Relaxed structures: PtNi3

In PtNi3, one Pt atom in 8 was replaced by Li, Sb or Bi. All runs used one cell of 32 atoms, in which the atoms and the lattice relaxed.

Li substituting for Pt in PtNi3 (Pm-3m), 1 in 8, spin-polarized, relaxed in PBEsol (VASP):
{"group": "Pm-3m", "cell": {"a": 7.173}, "sites": [["Li", "1a", 0, 0, 0], ["Ni", "12i", 0, 0.2475, 0.2475], ["Ni", "12j", 0.2494, 0.2494, 0.5], ["Pt", "1b", 0.5, 0.5, 0.5], ["Pt", "3c", 0, 0.5, 0.5], ["Pt", "3d", 0, 0, 0.5]]}

Li substituting for Pt in PtNi3 (Pm-3m), 1 in 8, spin-polarized, relaxed in r2SCAN (VASP):
{"group": "Pm-3m", "cell": {"a": 7.227}, "sites": [["Li", "1a", 0, 0, 0], ["Ni", "12i", 0, 0.2477, 0.2477], ["Ni", "12j", 0.2497, 0.2497, 0.5], ["Pt", "1b", 0.5, 0.5, 0.5], ["Pt", "3c", 0, 0.5, 0.5], ["Pt", "3d", 0, 0, 0.5]]}

Sb substituting for Pt in PtNi3 (Pm-3m), 1 in 8, spin-polarized, relaxed in PBEsol (VASP):
{"group": "Pm-3m", "cell": {"a": 7.216}, "sites": [["Ni", "12i", 0, 0.2525, 0.2525], ["Ni", "12j", 0.2506, 0.2506, 0.5], ["Pt", "1b", 0.5, 0.5, 0.5], ["Pt", "3c", 0, 0.5, 0.5], ["Pt", "3d", 0, 0, 0.5], ["Sb", "1a", 0, 0, 0]]}

Sb substituting for Pt in PtNi3 (Pm-3m), 1 in 8, spin-polarized, relaxed in r2SCAN (VASP) (doubtful):
{"group": "Pm-3m", "cell": {"a": 7.276}, "sites": [["Ni", "12i", 0, 0.2529, 0.2529], ["Ni", "12j", 0.2505, 0.2505, 0.5], ["Pt", "1b", 0.5, 0.5, 0.5], ["Pt", "3c", 0, 0.5, 0.5], ["Pt", "3d", 0, 0, 0.5], ["Sb", "1a", 0, 0, 0]]}

Bi substituting for Pt in PtNi3 (Pm-3m), 1 in 8, spin-polarized, relaxed in PBEsol (VASP):
{"group": "Pm-3m", "cell": {"a": 7.239}, "sites": [["Bi", "1a", 0, 0, 0], ["Ni", "12i", 0, 0.2558, 0.2558], ["Ni", "12j", 0.2511, 0.2511, 0.5], ["Pt", "1b", 0.5, 0.5, 0.5], ["Pt", "3c", 0, 0.5, 0.5], ["Pt", "3d", 0, 0, 0.5]]}

Bi substituting for Pt in PtNi3 (Pm-3m), 1 in 8, spin-polarized, relaxed in r2SCAN (VASP) (doubtful):
{"group": "Pm-3m", "cell": {"a": 7.302}, "sites": [["Bi", "1a", 0, 0, 0], ["Ni", "12i", 0, 0.2563, 0.2563], ["Ni", "12j", 0.2508, 0.2508, 0.5], ["Pt", "1b", 0.5, 0.5, 0.5], ["Pt", "3c", 0, 0.5, 0.5], ["Pt", "3d", 0, 0, 0.5]]}
